Relaxed structures: Li2TaO3

The amount of Cd in Li2TaO3 was varied, by putting it in place of one Li atom (site 1 of 2) in cells of 48 and 24 atoms. In each cell the atoms and the lattice relaxed.

Li2TaO3 (Fddd), relaxed in r2SCAN:
{"group": "Fddd", "origin": 2, "cell": {"a": 6.142, "b": 8.515, "c": 17.506}, "sites": [["Li", "16g", 0.125, 0.125, 0.3802], ["Li", "16g", 0.125, 0.125, 0.5473], ["O", "16e", 0.1147, 0.375, 0.875], ["O", "32h", 0.1239, 0.3551, 0.2125], ["Ta", "16g", 0.125, 0.125, 0.0498]]}

Li2TaO3 (Fddd), relaxed in PBEsol:
{"group": "Fddd", "origin": 2, "cell": {"a": 6.126, "b": 8.488, "c": 17.489}, "sites": [["Li", "16g", 0.125, 0.125, 0.3795], ["Li", "16g", 0.125, 0.125, 0.547], ["O", "16e", 0.1151, 0.375, 0.875], ["O", "32h", 0.1236, 0.3559, 0.2126], ["Ta", "16g", 0.125, 0.125, 0.0495]]}

Cd substituting for Li (site 1 of 2) in Li2TaO3 (Fddd), 6.25% Cd, relaxed in r2SCAN:
48
Lattice="-6.2544 0.0153 0 -0.021 8.5136 0 0.0105 -4.2568 -8.7872" pbc="T T T"
Li -1.558 -2.125 -8.778
O -4.72 0.009 -8.781
O -4.672 4.27 -8.781
Ta -3.083 -0.052 -7.509
Li -0.015 -0.143 -7.475
Ta -0.055 4.316 -7.509
Li -3.123 4.407 -7.475
O -6.237 -2.235 -7.251
O -3.134 -1.999 -7.251
O -3.022 1.959 -7.312
O -0.116 2.305 -7.312
O -4.657 -0.168 -5.957
O -4.735 4.447 -5.957
O -1.563 0.163 -5.925
Cd -4.696 2.14 -5.854
O -1.575 4.101 -5.925
Ta -4.686 -2.117 -5.691
Li -1.558 -2.125 -5.75
Ta -1.569 2.132 -5.699
O -3.065 -2.116 -4.386
Li -0.131 -0.093 -4.41
Li -3.007 4.357 -4.41
O -0.072 6.38 -4.386
O -3.155 2.112 -4.319
O -6.237 2.168 -4.319
Li -3.058 -0.051 -4.247
Li -0.08 4.315 -4.247
Ta -4.707 6.397 -3.064
Ta -1.569 2.132 -3.03
Li -1.579 6.389 -2.991
O -4.709 -0.146 -2.85
O -1.539 0.148 -2.867
Li -4.696 2.14 -2.921
O -1.599 4.117 -2.867
O -4.683 4.426 -2.85
O -0.026 1.981 -1.534
O -3.112 2.284 -1.534
O -3.166 6.246 -1.531
O -6.247 6.547 -1.531
Li -3.143 -0.024 -1.354
Li -6.249 4.303 -1.354
Ta -0.009 -0.002 -1.324
Ta -3.129 4.267 -1.324
Li -4.696 2.14 -0.098
Li -1.579 6.389 -0.065
O -1.643 0.035 -0.027
O -1.495 4.229 -0.027
Li -4.707 6.397 -0.044

Cd substituting for Li (site 1 of 2) in Li2TaO3 (Fddd), 6.25% Cd, relaxed in PBEsol:
48
Lattice="-6.234 0.0149 0 -0.0204 8.4941 0 0.0102 -4.2471 -8.7722" pbc="T T T"
Li -1.553 -2.12 -8.767
O -4.701 0.01 -8.765
O -4.66 4.259 -8.765
Ta -3.072 -0.05 -7.488
Li -0.016 -0.129 -7.457
Ta -0.055 4.305 -7.488
Li -3.111 4.383 -7.457
O -3.009 1.963 -7.303
O -0.118 2.291 -7.303
O -6.216 -2.229 -7.238
O -3.125 -1.996 -7.238
O -4.643 -0.163 -5.947
O -1.56 0.159 -5.917
O -1.567 4.096 -5.917
O -4.719 4.433 -5.947
Cd -4.681 2.135 -5.847
Ta -4.67 -2.112 -5.686
Li -1.553 -2.12 -5.741
Ta -1.564 2.127 -5.691
O -3.059 -2.111 -4.379
Li -0.112 -0.081 -4.395
Li -3.015 4.336 -4.395
O -0.069 6.365 -4.379
Li -3.05 -0.048 -4.252
O -3.142 2.107 -4.312
O -6.219 2.162 -4.312
Li -0.077 4.302 -4.252
Ta -4.691 6.382 -3.054
Ta -1.564 2.127 -3.015
Li -1.574 6.374 -2.986
O -1.535 0.142 -2.859
Li -4.681 2.135 -2.915
O -1.592 4.112 -2.859
O -4.697 -0.139 -2.847
O -4.664 4.409 -2.847
O -0.024 1.981 -1.53
O -3.103 2.274 -1.53
O -3.155 6.236 -1.529
O -6.227 6.528 -1.529
Li -3.133 -0.02 -1.357
Li -6.228 4.289 -1.357
Ta -0.008 -0.003 -1.328
Ta -3.119 4.258 -1.328
Li -4.681 2.135 -0.086
Li -1.574 6.374 -0.068
O -1.633 0.034 -0.027
O -1.494 4.22 -0.027
Li -4.691 6.382 -0.045

Cd substituting for Li (site 1 of 2) in Li2TaO3 (Fddd), 12.5% Cd, relaxed in r2SCAN (doubtful):
24
Lattice="3.1709 4.2375 0 -3.2006 4.2591 0 3.1858 -0.0108 8.8336" pbc="T T T"
Li -0.015 4.248 1.249
Ta 3.171 4.238 1.229
O 0.102 2.006 1.493
O -0.132 6.491 1.493
O 1.601 4.068 2.849
O -1.63 4.429 2.849
Cd 1.571 6.367 2.962
Ta 1.585 2.119 3.116
O 3.187 2.128 4.482
Li -0.015 4.248 4.502
O 3.155 6.347 4.482
Li 3.171 4.238 4.642
Ta 1.585 2.119 5.794
O 1.545 4.107 5.948
O 4.797 4.368 5.948
Li 1.571 6.367 5.936
O 3.135 1.997 7.284
O 3.207 6.478 7.284
Ta -0.015 4.248 7.51
Li 3.171 4.238 7.487
Li 1.585 2.119 8.739
O 1.628 4.217 8.81
O 4.714 4.258 8.81
Li 1.571 6.367 8.772

Cd substituting for Li (site 1 of 2) in Li2TaO3 (Fddd), 12.5% Cd, relaxed in PBEsol:
24
Lattice="3.1611 4.229 0 -3.1903 4.2502 0 3.1757 -0.0106 8.8054" pbc="T T T"
Ta 3.161 4.229 1.241
Li -0.015 4.24 1.257
O 0.102 2.001 1.483
O -0.132 6.478 1.483
O 1.596 4.064 2.835
O -1.625 4.415 2.835
Cd 1.566 6.354 2.955
Ta 1.581 2.114 3.108
O 3.174 2.126 4.468
Li -0.015 4.24 4.485
O 3.148 6.332 4.468
Li 3.161 4.229 4.613
Ta 1.581 2.114 5.785
O 1.536 4.11 5.93
O 4.786 4.348 5.93
Li 1.566 6.354 5.913
O 3.13 1.995 7.269
O 3.192 6.463 7.269
Ta -0.015 4.24 7.47
Li 3.161 4.229 7.456
Li 1.581 2.114 8.718
Li 1.566 6.354 8.74
O 1.615 4.208 8.783
O 4.708 4.25 8.783
